Relaxed structures: K3Au3Sb2

In K3Au3Sb2, one Au atom in 12 was replaced by Mg, Zn or Cd. All runs used one cell of 32 atoms, in which the atoms and the lattice relaxed.

K3Au3Sb2 (R-3m), relaxed in PBE (VASP):
{"group": "R-3m", "cell": {"a": 6.385, "c": 21.824}, "sites": [["Au", "9e", 0, 0.5, 0], ["K", "3b", 0, 0, 0.5], ["K", "6c", 0, 0, 0.0812], ["Sb", "6c", 0, 0, 0.2434]]}

Mg substituting for Au in K3Au3Sb2 (R-3m), 1 in 12, relaxed in PBE (VASP):
{"group": "C2/m", "cell": {"a": 16.124, "b": 13.019, "c": 10.435, "beta": 110.06}, "sites": [["Au", "2a", 0, 0, 0], ["Au", "4f", 0.25, 0.25, 0.5], ["Au", "8j", 0.1148, 0.3817, 0.2251], ["Au", "8j", 0.1232, 0.1308, 0.2572], ["K", "4h", 0, 0.2514, 0.5], ["K", "4i", 0.1688, 0, 0.5879], ["K", "4i", 0.1724, 0.5, 0.5742], ["K", "4i", 0.244, 0, 0.0154], ["K", "8j", 0.0834, 0.2428, 0.9128], ["Mg", "2b", 0, 0.5, 0], ["Sb", "4i", 0.0055, 0, 0.7445], ["Sb", "4i", 0.0167, 0.5, 0.7418], ["Sb", "8j", 0.248, 0.2423, 0.7568]]}

Zn substituting for Au in K3Au3Sb2 (R-3m), 1 in 12, relaxed in PBE (VASP):
{"group": "C2/m", "cell": {"a": 16.146, "b": 12.953, "c": 10.338, "beta": 109.22}, "sites": [["Au", "2a", 0, 0, 0], ["Au", "4f", 0.25, 0.25, 0.5], ["Au", "8j", 0.1201, 0.3825, 0.2223], ["Au", "8j", 0.1247, 0.1288, 0.257], ["K", "4h", 0, 0.2436, 0.5], ["K", "4i", 0.1689, 0.5, 0.5735], ["K", "4i", 0.17, 0, 0.5868], ["K", "4i", 0.2466, 0, 0.0083], ["K", "8j", 0.0816, 0.2438, 0.9144], ["Sb", "4i", 0.0053, 0, 0.7424], ["Sb", "4i", 0.0155, 0.5, 0.7551], ["Sb", "8j", 0.2457, 0.2456, 0.7576], ["Zn", "2b", 0, 0.5, 0]]}

Cd substituting for Au in K3Au3Sb2 (R-3m), 1 in 12, spin-polarized, relaxed in PBE (VASP):
{"group": "C2/m", "cell": {"a": 16.184, "b": 12.944, "c": 10.402, "beta": 109.05}, "sites": [["Au", "2a", 0, 0, 0], ["Au", "4f", 0.25, 0.25, 0.5], ["Au", "8j", 0.1197, 0.3789, 0.2354], ["Au", "8j", 0.1233, 0.1304, 0.256], ["Cd", "2b", 0, 0.5, 0], ["K", "4h", 0, 0.2494, 0.5], ["K", "4i", 0.1688, 0, 0.5862], ["K", "4i", 0.1738, 0.5, 0.5786], ["K", "4i", 0.2452, 0, 0.0102], ["K", "8j", 0.0827, 0.2443, 0.9149], ["Sb", "4i", 0.0054, 0, 0.7438], ["Sb", "4i", 0.0119, 0.5, 0.7377], ["Sb", "8j", 0.2458, 0.2452, 0.7566]]}
